Relaxed structures: Ba3SiI2

In Ba3SiI2, one Si atom in 4 was replaced by Ge, As or Sn. All runs used one cell of 24 atoms, in which the atoms and the lattice relaxed.

Ba3SiI2 (Fddd), relaxed in r2SCAN:
{"group": "Fddd", "origin": 2, "cell": {"a": 10.146, "b": 14.18, "c": 29.763}, "sites": [["Ba", "16e", 0.0829, 0.375, 0.875], ["Ba", "32h", 0.1089, 0.3556, 0.7163], ["I", "16g", 0.125, 0.125, 0.0476], ["I", "16g", 0.125, 0.125, 0.3712], ["Si", "16g", 0.125, 0.125, 0.5409]]}

Ba3SiI2 (Fddd), relaxed in PBEsol:
{"group": "Fddd", "origin": 2, "cell": {"a": 9.93, "b": 13.881, "c": 29.186}, "sites": [["Ba", "16e", 0.0858, 0.375, 0.875], ["Ba", "32h", 0.1104, 0.3575, 0.7156], ["I", "16g", 0.125, 0.125, 0.0476], ["I", "16g", 0.125, 0.125, 0.3714], ["Si", "16g", 0.125, 0.125, 0.5409]]}

Ba3SiI2 (Fddd), relaxed in r2SCAN+rVV10:
{"group": "Fddd", "origin": 2, "cell": {"a": 10.042, "b": 14.041, "c": 29.52}, "sites": [["Ba", "16e", 0.0848, 0.375, 0.875], ["Ba", "32h", 0.1099, 0.357, 0.7158], ["I", "16g", 0.125, 0.125, 0.0479], ["I", "16g", 0.125, 0.125, 0.3711], ["Si", "16g", 0.125, 0.125, 0.5408]]}

Ba3SiI2 (Fddd), relaxed in HISS:
{"group": "Fddd", "origin": 2, "cell": {"a": 10.125, "b": 14.162, "c": 29.725}, "sites": [["Ba", "16e", 0.0824, 0.375, 0.875], ["Ba", "32h", 0.1086, 0.355, 0.7165], ["I", "16g", 0.125, 0.125, 0.0477], ["I", "16g", 0.125, 0.125, 0.3712], ["Si", "16g", 0.125, 0.125, 0.5409]]}

Ge substituting for Si in Ba3SiI2 (Fddd), 1 in 4, relaxed in r2SCAN:
24
Lattice="5.0741 7.0917 0 -5.0721 7.0903 0 5.0731 0.0007 14.8855" pbc="T T T"
Ba -2.108 7.09 0
Ba 2.11 7.092 0
I 2.537 3.546 0.112
I 5.074 7.092 2.303
Si 0.001 7.091 2.503
Ba -0.161 3.822 2.716
Ba 0.163 10.36 2.716
Ba -2.372 6.819 4.723
Ba 2.374 7.363 4.723
Ge 2.538 10.637 4.939
I 2.537 3.546 5.138
I 5.074 7.092 7.332
Ba 0.427 10.637 7.447
Ba 4.649 10.637 7.447
I 0.001 7.091 7.555
I 2.537 3.546 9.748
Si 2.538 10.637 9.948
Ba 7.447 6.816 10.162
Ba 2.701 7.368 10.162
Ba 5.238 3.823 12.167
Ba 4.911 10.361 12.167
Si 5.074 7.092 12.382
I 0.001 7.091 12.581
I 2.537 3.546 14.772

Ge substituting for Si in Ba3SiI2 (Fddd), 1 in 4, relaxed in PBEsol:
24
Lattice="4.9686 6.9432 0 -4.9642 6.94 0 4.9664 0.0016 14.5978" pbc="T T T"
Ba -2.093 6.94 -0.001
Ba 2.097 6.943 -0.001
I 2.484 3.472 0.106
I 4.969 6.943 2.258
Si 0.002 6.942 2.454
Ba -0.139 3.714 2.64
Ba 0.144 10.169 2.64
Ba -2.335 6.706 4.651
Ba 2.34 7.177 4.651
Ge 2.486 10.413 4.843
I 2.484 3.472 5.038
I 4.969 6.943 7.194
Ba 0.389 10.413 7.306
Ba 4.584 10.414 7.306
I 0.002 6.942 7.405
I 2.484 3.472 9.561
Si 2.486 10.413 9.757
Ba 7.306 6.7 9.945
Ba 2.631 7.186 9.945
Ba 5.113 3.716 11.953
Ba 4.824 10.17 11.953
Si 4.969 6.943 12.142
I 0.002 6.942 12.337
I 2.484 3.472 14.49

Ge substituting for Si in Ba3SiI2 (Fddd), 1 in 4, relaxed in r2SCAN+rVV10:
24
Lattice="5.022 7.0218 0 -5.0205 7.0208 0 5.0213 0.0005 14.7627" pbc="T T T"
Ba -2.106 7.02 0
Ba 2.108 7.022 0
I 2.511 3.511 0.114
I 5.022 7.022 2.275
Si 0.001 7.021 2.484
Ba -0.149 3.764 2.68
Ba 0.151 10.279 2.68
Ba -2.358 6.772 4.699
Ba 2.36 7.271 4.699
Ge 2.512 10.532 4.896
I 2.511 3.511 5.105
I 5.022 7.022 7.268
Ba 0.403 10.532 7.384
Ba 4.62 10.532 7.384
I 0.001 7.021 7.495
I 2.511 3.511 9.658
Si 2.512 10.532 9.867
Ba 7.381 6.769 10.063
Ba 2.663 7.275 10.063
Ba 5.173 3.764 12.081
Ba 4.871 10.279 12.081
Si 5.022 7.022 12.278
I 0.001 7.021 12.487
I 2.511 3.511 14.648

Ge substituting for Si in Ba3SiI2 (Fddd), 1 in 4, relaxed in HISS:
24
Lattice="5.0651 7.0851 0 -5.0604 7.0818 0 5.0628 0.0017 14.8695" pbc="T T T"
Ba -2.098 7.081 -0.001
Ba 2.103 7.085 -0.001
I 2.533 3.543 0.113
I 5.065 7.085 2.298
Si 0.002 7.083 2.498
Ba -0.16 3.826 2.715
Ba 0.164 10.341 2.715
Ba -2.363 6.808 4.712
Ba 2.368 7.359 4.712
Ge 2.535 10.626 4.935
I 2.533 3.543 5.134
I 5.065 7.085 7.323
Ba 0.431 10.626 7.442
Ba 4.639 10.626 7.442
I 0.002 7.083 7.55
I 2.533 3.543 9.737
Si 2.535 10.626 9.938
Ba 7.431 6.802 10.156
Ba 2.7 7.369 10.156
Ba 5.23 3.828 12.15
Ba 4.9 10.343 12.15
Si 5.065 7.085 12.37
I 0.002 7.083 12.568
I 2.533 3.543 14.753

Ge substituting for Si in Ba3SiI2 (Fddd), 1 in 4, relaxed in HSE06:
24
Lattice="5.085 7.1035 0 -5.0793 7.0994 0 5.0822 0.0021 14.8917" pbc="T T T"
Ba -2.097 7.099 -0.001
Ba 2.103 7.104 -0.001
I 2.543 3.552 0.112
I 5.085 7.104 2.31
Si 0.003 7.101 2.5
Ba -0.163 3.841 2.722
Ba 0.169 10.361 2.722
Ba -2.367 6.821 4.714
Ba 2.372 7.382 4.714
Ge 2.545 10.653 4.942
I 2.543 3.552 5.133
I 5.085 7.104 7.335
Ba 0.441 10.653 7.455
Ba 4.649 10.654 7.455
I 0.003 7.101 7.56
I 2.543 3.552 9.761
Si 2.545 10.653 9.953
Ba 7.455 6.814 10.176
Ba 2.715 7.393 10.176
Ba 5.255 3.843 12.164
Ba 4.915 10.364 12.164
Si 5.085 7.104 12.388
I 0.003 7.101 12.578
I 2.543 3.552 14.776

As substituting for Si in Ba3SiI2 (Fddd), 1 in 4, relaxed in r2SCAN:
24
Lattice="5.0408 7.0409 0 -5.0527 7.0494 0 5.0467 -0.0043 14.779" pbc="T T T"
Ba -2.125 7.049 0.002
Ba 2.113 7.042 0.002
I 2.52 3.52 0.118
I 5.041 7.041 2.358
Si -0.006 7.045 2.538
Ba -0.154 3.794 2.666
Ba 0.142 10.296 2.666
Ba -2.358 6.808 4.715
Ba 2.346 7.283 4.715
As 2.514 10.566 4.892
I 2.52 3.52 5.06
I 5.041 7.041 7.258
Ba 0.387 10.566 7.397
Ba 4.642 10.566 7.397
I -0.006 7.045 7.484
I 2.52 3.52 9.654
Si 2.514 10.566 9.812
Ba 7.405 6.786 10.083
Ba 2.677 7.295 10.083
Ba 5.204 3.777 12.082
Ba 4.877 10.304 12.082
Si 5.041 7.041 12.307
I -0.006 7.045 12.499
I 2.52 3.52 14.7

As substituting for Si in Ba3SiI2 (Fddd), 1 in 4, relaxed in PBEsol:
24
Lattice="4.9367 6.8961 0 -4.9495 6.9052 0 4.9431 -0.0046 14.4918" pbc="T T T"
Ba -2.112 6.906 0.009
Ba 2.099 6.896 0.009
I 2.468 3.448 0.103
I 4.937 6.896 2.315
Si -0.006 6.901 2.49
Ba -0.143 3.687 2.595
Ba 0.13 10.114 2.595
Ba -2.326 6.686 4.65
Ba 2.313 7.116 4.65
As 2.462 10.349 4.795
I 2.468 3.448 4.953
I 4.937 6.896 7.131
Ba 0.347 10.35 7.243
Ba 4.577 10.348 7.243
I -0.006 6.901 7.346
I 2.468 3.448 9.473
Si 2.462 10.349 9.618
Ba 7.268 6.669 9.869
Ba 2.606 7.123 9.869
Ba 5.082 3.673 11.864
Ba 4.791 10.119 11.864
Si 4.937 6.896 12.072
I -0.006 6.901 12.252
I 2.468 3.448 14.405

As substituting for Si in Ba3SiI2 (Fddd), 1 in 4, relaxed in r2SCAN+rVV10:
24
Lattice="4.9908 6.9745 0 -5.0058 6.9852 0 4.9983 -0.0054 14.6571" pbc="T T T"
Ba -2.127 6.984 0.005
Ba 2.112 6.975 0.005
I 2.495 3.487 0.114
I 4.991 6.975 2.333
Si -0.007 6.98 2.52
Ba -0.147 3.739 2.631
Ba 0.132 10.221 2.631
Ba -2.346 6.758 4.694
Ba 2.331 7.202 4.694
As 2.488 10.467 4.85
I 2.495 3.487 5.021
I 4.991 6.975 7.202
Ba 0.362 10.468 7.33
Ba 4.614 10.467 7.33
I -0.007 6.98 7.431
I 2.495 3.487 9.57
Si 2.488 10.467 9.729
Ba 7.342 6.74 9.987
Ba 2.639 7.21 9.987
Ba 5.143 3.722 11.994
Ba 4.839 10.227 11.994
Si 4.991 6.975 12.208
I -0.007 6.98 12.4
I 2.495 3.487 14.569

As substituting for Si in Ba3SiI2 (Fddd), 1 in 4, relaxed in HSE06:
24
Lattice="5.0426 7.0438 0 -5.0515 7.0501 0 5.0471 -0.0032 14.7859" pbc="T T T"
Ba -2.11 7.05 -0.001
Ba 2.101 7.044 -0.001
I 2.521 3.522 0.125
I 5.043 7.044 2.358
Si -0.004 7.047 2.532
Ba -0.154 3.805 2.681
Ba 0.145 10.289 2.681
Ba -2.35 6.805 4.71
Ba 2.342 7.289 4.71
As 2.517 10.569 4.899
I 2.521 3.522 5.067
I 5.043 7.044 7.253
Ba 0.397 10.568 7.403
Ba 4.637 10.569 7.403
I -0.004 7.047 7.483
I 2.521 3.522 9.659
Si 2.517 10.569 9.816
Ba 7.4 6.78 10.092
Ba 2.685 7.308 10.092
Ba 5.212 3.791 12.076
Ba 4.873 10.297 12.076
Si 5.043 7.044 12.312
I -0.004 7.047 12.502
I 2.521 3.522 14.717

Sn substituting for Si in Ba3SiI2 (Fddd), 1 in 4, relaxed in r2SCAN:
24
Lattice="5.1217 7.1543 0 -5.0497 7.1027 0 5.0857 0.0258 15.0032" pbc="T T T"
I 2.561 3.577 0.077
I 5.122 7.154 2.289
Si 0.036 7.129 2.481
Ba -0.08 3.859 2.657
Ba 0.152 10.398 2.657
Ba -2.333 6.948 4.731
Ba 2.405 7.309 4.731
Sn 2.597 10.706 4.982
I 2.561 3.577 5.18
I 5.122 7.154 7.416
I 0.036 7.129 7.624
Ba 0.433 10.697 7.607
Ba 4.761 10.714 7.607
I 2.561 3.577 9.883
Si 2.597 10.706 10.065
Ba 7.493 6.872 10.252
Ba 2.751 7.437 10.252
Ba 5.276 3.882 12.281
Ba 4.968 10.426 12.281
Si 5.122 7.154 12.484
I 0.036 7.129 12.665
I 2.561 3.577 14.869
Ba 3.002 7.13 14.985
Ba 7.241 7.179 14.985

Sn substituting for Si in Ba3SiI2 (Fddd), 1 in 4, relaxed in PBEsol:
24
Lattice="5.011 7.0024 0 -4.9358 6.9485 0 4.9734 0.027 14.7091" pbc="T T T"
I 2.505 3.501 0.063
I 5.011 7.002 2.252
Si 0.038 6.975 2.435
Ba -0.056 3.746 2.582
Ba 0.131 10.205 2.582
Ba -2.295 6.828 4.662
Ba 2.37 7.122 4.662
Sn 2.543 10.477 4.883
I 2.505 3.501 5.085
I 5.011 7.002 7.261
I 0.038 6.975 7.466
Ba 0.392 10.469 7.46
Ba 4.695 10.485 7.46
I 2.506 3.501 9.696
Si 2.543 10.477 9.864
Ba 7.344 6.755 10.027
Ba 2.678 7.25 10.027
Ba 5.145 3.772 12.062
Ba 4.877 10.232 12.062
Si 5.011 7.002 12.239
I 0.038 6.975 12.417
I 2.506 3.501 14.587
Ba 2.907 6.977 14.693
Ba 7.115 7.027 14.693

Sn substituting for Si in Ba3SiI2 (Fddd), 1 in 4, relaxed in r2SCAN+rVV10:
24
Lattice="5.0667 7.0833 0 -4.9942 7.0313 0 5.0305 0.026 14.8759" pbc="T T T"
I 2.533 3.542 0.074
I 5.067 7.083 2.263
Si 0.036 7.057 2.464
Ba -0.067 3.798 2.621
Ba 0.14 10.317 2.621
Ba -2.319 6.897 4.709
Ba 2.392 7.218 4.709
Sn 2.57 10.599 4.938
I 2.533 3.542 5.152
I 5.067 7.083 7.341
Ba 0.408 10.591 7.54
Ba 4.731 10.607 7.54
I 0.036 7.057 7.56
I 2.533 3.542 9.795
Si 2.57 10.599 9.978
Ba 7.422 6.825 10.148
Ba 2.711 7.342 10.148
Ba 5.208 3.823 12.191
Ba 4.926 10.344 12.191
Si 5.067 7.083 12.376
I 0.036 7.057 12.566
I 2.533 3.542 14.745
Ba 2.95 7.059 14.859
Ba 7.183 7.107 14.859

Sn substituting for Si in Ba3SiI2 (Fddd), 1 in 4, relaxed in HISS:
24
Lattice="5.1127 7.1486 0 -5.0379 7.0949 0 5.0753 0.0268 14.9901" pbc="T T T"
I 2.556 3.574 0.081
I 5.113 7.149 2.282
Si 0.037 7.122 2.475
Ba -0.082 3.865 2.657
Ba 0.157 10.379 2.657
Ba -2.324 6.937 4.719
Ba 2.399 7.307 4.719
Sn 2.594 10.696 4.979
I 2.556 3.574 5.17
I 5.113 7.149 7.415
I 0.037 7.122 7.622
Ba 0.439 10.687 7.604
Ba 4.749 10.705 7.604
I 2.556 3.574 9.873
Si 2.594 10.696 10.058
Ba 7.476 6.858 10.25
Ba 2.749 7.439 10.25
Ba 5.268 3.888 12.267
Ba 4.957 10.409 12.267
Si 5.113 7.149 12.475
I 0.037 7.122 12.655
I 2.556 3.574 14.85
Ba 3.002 7.123 14.971
Ba 7.223 7.174 14.971

Sn substituting for Si in Ba3SiI2 (Fddd), 1 in 4, relaxed in HSE06:
24
Lattice="5.1323 7.1668 0 -5.0568 7.1128 0 5.0945 0.027 15.0106" pbc="T T T"
I 2.566 3.583 0.083
I 5.132 7.167 2.294
Si 0.038 7.14 2.477
Ba -0.086 3.881 2.664
Ba 0.162 10.399 2.664
Ba -2.327 6.949 4.72
Ba 2.402 7.33 4.72
Sn 2.604 10.723 4.986
I 2.566 3.583 5.167
I 5.132 7.167 7.427
I 0.038 7.14 7.631
Ba 0.45 10.714 7.617
Ba 4.758 10.732 7.617
I 2.566 3.583 9.892
Si 2.604 10.723 10.073
Ba 7.5 6.87 10.268
Ba 2.764 7.464 10.268
Ba 5.293 3.904 12.28
Ba 4.972 10.429 12.28
Si 5.132 7.167 12.492
I 0.038 7.14 12.663
I 2.566 3.583 14.871
Ba 3.022 7.141 14.991
Ba 7.243 7.193 14.991
